Relaxed structures: VMo

One point defect at a time was put into VMo: V vacancy; Mo vacancy. The perfect cell has 32 atoms. Its lattice was held, and the atoms relaxed.

VMo (Fd-3m), relaxed in PBEsol:
{"group": "Fd-3m", "origin": 2, "cell": {"a": 6.085}, "sites": [["Mo", "8a", 0.125, 0.125, 0.125], ["V", "8b", 0.125, 0.125, 0.625]]}

VMo (Fd-3m), relaxed in r2SCAN+D3(BJ):
{"group": "Fd-3m", "origin": 2, "cell": {"a": 6.095}, "sites": [["Mo", "8a", 0.125, 0.125, 0.125], ["V", "8b", 0.125, 0.125, 0.625]]}

A neutral V vacancy in VMo (Fd-3m), 32-atom cell, relaxed in r2SCAN:
{"group": "F-43m", "cell": {"a": 12.256}, "sites": [["Mo", "4a", 0, 0, 0], ["Mo", "4b", 0, 0, 0.5], ["Mo", "16e", 0.1242, 0.1242, 0.1242], ["Mo", "16e", 0.1262, 0.1262, 0.6262], ["Mo", "24g", 0.0003, 0.25, 0.25], ["V", "4c", 0.25, 0.25, 0.25], ["V", "16e", 0.1244, 0.1244, 0.3756], ["V", "16e", 0.1268, 0.1268, 0.8732], ["V", "24f", 0, 0, 0.2501]]}

A neutral V vacancy in VMo (Fd-3m), 32-atom cell, relaxed in PBEsol:
{"group": "F-43m", "cell": {"a": 12.171}, "sites": [["Mo", "4a", 0, 0, 0], ["Mo", "4b", 0, 0, 0.5], ["Mo", "16e", 0.1244, 0.1244, 0.1244], ["Mo", "16e", 0.1263, 0.1263, 0.6263], ["Mo", "24g", 0.0001, 0.25, 0.25], ["V", "4c", 0.25, 0.25, 0.25], ["V", "16e", 0.1244, 0.1244, 0.3756], ["V", "16e", 0.1264, 0.1264, 0.8736], ["V", "24f", 0, 0, 0.2502]]}

A neutral V vacancy in VMo (Fd-3m), 32-atom cell, relaxed in r2SCAN+D3(BJ):
{"group": "F-43m", "cell": {"a": 12.19}, "sites": [["Mo", "4a", 0, 0, 0], ["Mo", "4b", 0, 0, 0.5], ["Mo", "16e", 0.1242, 0.1242, 0.1242], ["Mo", "16e", 0.1264, 0.1264, 0.6264], ["Mo", "24g", 0.0002, 0.25, 0.25], ["V", "4c", 0.25, 0.25, 0.25], ["V", "16e", 0.1243, 0.1243, 0.3757], ["V", "16e", 0.127, 0.127, 0.873], ["V", "24f", 0, 0, 0.2501]]}

A neutral Mo vacancy in VMo (Fd-3m), 32-atom cell, relaxed in r2SCAN:
{"group": "F-43m", "cell": {"a": 12.256}, "sites": [["Mo", "4b", 0, 0, 0.5], ["Mo", "16e", 0.1209, 0.1209, 0.8791], ["Mo", "16e", 0.1263, 0.1263, 0.3737], ["Mo", "24g", 0.0005, 0.25, 0.75], ["V", "4c", 0.25, 0.25, 0.25], ["V", "4d", 0.25, 0.25, 0.75], ["V", "16e", 0.1213, 0.1213, 0.1213], ["V", "16e", 0.1264, 0.1264, 0.6264], ["V", "24f", 0, 0, 0.2517]]}

A neutral Mo vacancy in VMo (Fd-3m), 32-atom cell, relaxed in PBEsol:
{"group": "F-43m", "cell": {"a": 12.171}, "sites": [["Mo", "4b", 0, 0, 0.5], ["Mo", "16e", 0.1211, 0.1211, 0.8789], ["Mo", "16e", 0.1261, 0.1261, 0.3739], ["Mo", "24g", 0.0006, 0.25, 0.75], ["V", "4c", 0.25, 0.25, 0.25], ["V", "4d", 0.25, 0.25, 0.75], ["V", "16e", 0.1215, 0.1215, 0.1215], ["V", "16e", 0.1263, 0.1263, 0.6263], ["V", "24f", 0, 0, 0.2514]]}

A neutral Mo vacancy in VMo (Fd-3m), 32-atom cell, relaxed in r2SCAN+D3(BJ):
{"group": "F-43m", "cell": {"a": 12.19}, "sites": [["Mo", "4b", 0, 0, 0.5], ["Mo", "16e", 0.1206, 0.1206, 0.8794], ["Mo", "16e", 0.1264, 0.1264, 0.3736], ["Mo", "24g", 0.0006, 0.25, 0.75], ["V", "4c", 0.25, 0.25, 0.25], ["V", "4d", 0.25, 0.25, 0.75], ["V", "16e", 0.1211, 0.1211, 0.1211], ["V", "16e", 0.1265, 0.1265, 0.6265], ["V", "24f", 0, 0, 0.2517]]}
